Relaxed structures: HfMn2P2

Superlattices of HfMn2P2 and HfMn2As2 were built with (100) interfaces. Each has n planes of P and then n of As, and n was varied. Indices refer to the conventional cell of the ordered crystal (I4/mmm). Each stands free: its atoms and lattice relaxed, so the two kinds of layer share one in-plane lattice. The two pure crystals are given unstrained, in the same structure.

HfMn2P2 (I4/mmm), relaxed in r2SCAN (VASP):
{"group": "I4/mmm", "cell": {"a": 3.817, "c": 8.813}, "sites": [["Hf", "2a", 0, 0, 0], ["Mn", "4d", 0, 0.5, 0.25], ["P", "4e", 0, 0, 0.3707]]}

HfMn2AsP (P4/mmm), 1 + 1 superlattice, relaxed in PBEsol (VASP):
{"group": "P4/mmm", "cell": {"a": 3.855, "c": 9.165}, "sites": [["As", "2g", 0, 0, 0.3658], ["Hf", "1a", 0, 0, 0], ["Hf", "1d", 0.5, 0.5, 0.5], ["Mn", "4i", 0, 0.5, 0.2365], ["P", "2h", 0.5, 0.5, 0.1236]]}

HfMn2AsP (Pmmn), 2 + 2 superlattice, relaxed in PBEsol (VASP):
{"group": "Pmmn", "origin": 2, "cell": {"a": 3.849, "b": 9.148, "c": 7.757}, "sites": [["As", "4e", 0.25, 0.6181, 0.3705], ["Hf", "2a", 0.25, 0.25, 0.3554], ["Hf", "2a", 0.25, 0.25, 0.8914], ["Mn", "4e", 0.25, 0.0082, 0.1183], ["Mn", "4e", 0.25, 0.5112, 0.6329], ["P", "4e", 0.25, 0.6226, 0.8808]]}

HfMn2As2 (I4/mmm), relaxed in PBEsol (VASP):
{"group": "I4/mmm", "cell": {"a": 3.957, "c": 9.305}, "sites": [["As", "4e", 0, 0, 0.3687], ["Hf", "2a", 0, 0, 0], ["Mn", "4d", 0, 0.5, 0.25]]}
